Relaxed structures: Nb4NiSi

In Nb4NiSi, a fraction x of the Si atoms was replaced by Sn. Every composition used one cell of 12 atoms with 2 of these sites, and the atoms and the lattice relaxed.

Nb4NiSi (P4/mcc), relaxed in BLYP (VASP):
{"group": "P4/mcc", "cell": {"a": 6.333, "c": 5.047}, "sites": [["Nb", "8m", 0.1543, 0.337, 0], ["Ni", "2a", 0, 0, 0.25], ["Si", "2c", 0.5, 0.5, 0.25]]}

Nb8Ni2SnSi (P422), relaxed in BLYP (VASP):
{"group": "P422", "cell": {"a": 6.42, "c": 5.207}, "sites": [["Nb", "8p", 0.14, 0.3313, 0.7593], ["Ni", "1a", 0, 0, 0], ["Ni", "1b", 0, 0, 0.5], ["Si", "1c", 0.5, 0.5, 0], ["Sn", "1d", 0.5, 0.5, 0.5]]}

Nb4NiSn (P4/mcc), relaxed in BLYP (VASP):
{"group": "P4/mcc", "cell": {"a": 6.429, "c": 5.468}, "sites": [["Nb", "8m", 0.128, 0.3281, 0], ["Ni", "2a", 0, 0, 0.25], ["Sn", "2c", 0.5, 0.5, 0.25]]}
